Crystal record: HoDy4Ni2Bi (I4/mcm)

The starting structure is that of Dy5Ni2Sb (I4/mcm), with the Dy on one of its sites replaced by Ho, and Sb replaced by Bi.

Method
VASP relaxed the atoms and the lattice in PBE, with PBE PAW potentials (Ni_pv, Dy_3, Ho_3, Bi), a 520 eV cutoff, Gaussian smearing of 0.1 eV and 5×5×5 k-points along the computed cell's own vectors. The spins are collinear and spin–orbit coupling is left out, so no moment has an orbital part. An atom's moment is the part within a sphere round it, so the atoms' moments needn't add up to the cell's.

Computing times, on virtual CPUs of a shared server
Method | k-points | Work | Runs | Total CPU time
PBE (VASP) | 5×5×5 | 1 cell of 16 atoms, relaxed | 5 | 6.3 h
A total includes any relaxation, mostly from another method's geometry, and further runs for band edges, spin states, other properties or references, whose cells and meshes can differ.

The 4f electrons of Dy are frozen in the core, as in Dy³⁺, so no computed moment includes theirs. By Hund's rules the free ion has 10 μB, from spin and orbit together, and a crystal's field can lower that. The 4f electrons of Ho are frozen in the core, as in Ho³⁺, so no computed moment includes theirs. By Hund's rules the free ion has 10 μB, from spin and orbit together, and a crystal's field can lower that. The PBE formation energy is against the pure elements, each relaxed by the same method, and has no fitted corrections. In a test on known compounds, such values lay typically 0.05 eV per atom from measured enthalpies, and over 0.18 in one case of ten. It doesn't show whether the crystal is stable against other compounds.

Results
Property | Method and value
Net spin moment of the 16-atom cell, without the 4f electrons of Dy and Ho | PBE gives 0.00 μB
Formation energy | PBE gives −0.467 eV/atom
Volume | PBE gives 24.86 Å³ per atom

In PBE the state given has no atom with a moment of 0.1 μB or more, and no gap or one of under 0.1 eV. Its spins started with sizes of 1.5 μB on Ni. The crystal was first relaxed from a start with parallel spins, and two other patterns of signs were then tried at that geometry. Both ended with much the same moments as the first. An order that wasn't tried may lie lower. The relaxation kept the symmetry of the atoms and their starting spins. Any distortions of under 0.02 Å were then averaged out.

Structure
The crystal is tetragonal (I4/mcm). Its 16-atom cell in POSCAR format:
HoDy4Ni2Bi
1.0
-3.8381 3.8381 6.7494
3.8381 -3.8381 6.7494
3.8381 3.8381 -6.7494
Ni Dy Ho Bi
4 8 2 2
Direct
0.8682 0.3682 0.2363
0.3682 0.1318 0.5
0.1318 0.6318 0.7637
0.6318 0.8682 0.5
0.0226 0.2102 0.5
0.5226 0.0226 0.8124
0.2102 0.7102 0.1876
0.4774 0.9774 0.1876
0.7102 0.5226 0.5
0.9774 0.7898 0.5
0.2898 0.4774 0.5
0.7898 0.2898 0.8124
0.5 0.5 0
0 0 0
0.25 0.25 0
0.75 0.75 0

Spin moments in μB, without the 4f electrons of Dy and Ho, in the same order of atoms:
PBE: 0.00 0.00 0.00 0.00 0.00 0.00 0.00 0.00 0.00 0.00 0.00 0.00 0.00 0.00 0.00 0.00